Crystal record: Zr4Te4SSe3 (Cm)

This crystal was derived from Sn4S5Se3 (P3m1; itself made from SnS2 by substitution) by replacing 80% of the S by Te in an ordered pattern, then replacing Sn by Zr.

Method
Our DFT code relaxed the cell in rVV10, with our DFT code's soft PAW datasets, plane waves to 420 eV, Gaussian smearing of 0.1 eV.

Computing times, on virtual CPUs of a shared AMD EPYC server
Method | k-points | One run
rVV10 (our DFT code) | 4×4×5 | 78 s on 1 CPU
TM (VASP) | 4×4×5 | not given
One run is the wall time to compute the 12-atom cell from scratch, at fixed geometry with those k-points, plus any analysis of its bands, orbitals and charges, which differs between methods.

The cell's proportions changed by 28% as it relaxed. rVV10: This metal's phonons change too much with the k-mesh or smearing to give. The formation energy's elemental references include the S8 molecule. The density of states is a broadened average over interpolated bands, and can be 20% or more from the value at the Fermi level itself. The geometry comes from the rVV10 functional, which tends to make lattice constants too large, by up to about 3%.

Structure
The crystal is monoclinic (Cm). Its primitive cell in extended XYZ format, in Å:
12
Lattice="7.7738 -0.0039 0.1047 -3.8903 6.7382 0 0.0764 0.0441 6.5867" pbc="T T T"
Te -0.025 6.705 1.874
Te 1.904 3.364 1.874
Te 3.987 2.302 4.768
Te 3.856 6.719 1.982
S 5.806 3.352 1.437
Se 2.038 5.669 5.106
Se -1.854 5.691 4.986
Se 0.111 2.287 4.986
Zr 0.019 4.503 6.542
Zr 2.006 1.158 6.557
Zr 4.008 4.544 6.657
Zr 5.939 1.199 6.657

Properties
Property | rVV10
Formation energy (eV/atom) | −1.114
Volume per atom (Å³) | 28.74
Bulk modulus (GPa) | 30
Density of states within 0.4 eV of E_F (states/eV per atom) | 0.25
Shear modulus (GPa) | 19

It has no band gap in rVV10, and the states at the Fermi level are mainly Zr d and Te p. r2SCAN+rVV10 in our DFT code has no result, as it relaxes the parent to another structure.

Stability
At 0 K, rVV10 finds no imaginary vibration at the zone centre.